Crystal record: Zr3Pt2NiSi3 (Imm2)

This crystal was derived from Ti3Pt2NiSi3 (Imm2; itself made from TiPtSi by substitution) by replacing Ti by Zr.

Method
Structure relaxed by r2SCAN in the program VASP. Also run on that structure: the hybrid HSE06 (VASP). Relaxed separately: PBEsol (VASP) and the machine-learned potential PET-OMat-S.

Computing times, on virtual CPUs of a shared Intel Xeon server
Method | k-points | One run
r2SCAN (VASP) | 6×6×6 | not given
r2SCAN (GPAW) | 6×6×6 | 10 min on 8 CPUs
PBEsol (VASP) | 6×6×6 | not given
SCAN (VASP) | 6×6×6 | not given
TASK (VASP) | 6×6×6 | not given
HSE06 (VASP) | 4×4×4 | not given
PET-OMat-S | n/a | under 1 s on 1 CPU
One run is the wall time to compute the 9-atom cell from scratch, at fixed geometry with those k-points, plus any analysis of its bands, orbitals and charges, which differs between methods.

The properties listed below are for a state with no moment on Ni. Spin-orbit coupling is left out of the properties listed below, though the crystal holds Pt.

Structure
The crystal is orthorhombic (Imm2). Its primitive cell in extended XYZ format, in Å:
9
Lattice="-4.2441 0 0 0 0 -6.02 -2.122 -6.3646 3.01" pbc="T T T"
Si -4.244 -4.272 0.006
Si -2.122 -2.093 -3.004
Si 0 0 -0.005
Zr -4.244 -4.318 -3.076
Zr -2.122 -2.047 -0.066
Zr 0 0 -2.884
Ni -2.122 0 -1.514
Pt -2.122 -4.261 -1.501
Pt -4.244 -2.103 -4.511

Stability
At 0 K, PET-OMat-S finds no imaginary vibration in a supercell of 36 atoms.

Properties
Property | Method and value
Band gap (eV) | r2SCAN gives 1.06, HSE06 gives 1.29, PBEsol gives 0.94
Formation energy (eV/atom) | r2SCAN gives −1.047, PBEsol gives −0.990, PET-OMat-S gives −0.948
Volume per atom (Å³) | r2SCAN gives 18.07, PBEsol gives 17.76, PET-OMat-S gives 18.22
Bulk modulus (GPa) | PET-OMat-S gives 152
Harmonic-mean electron mass (m_e) | r2SCAN gives 0.991, PBEsol gives 0.954
Harmonic-mean hole mass (m_e) | PBEsol gives 1.15

In r2SCAN the gap is indirect; the valence edge is mainly Zr d and Pt p; the conduction edge is mainly Zr d, Ni d and Pt d.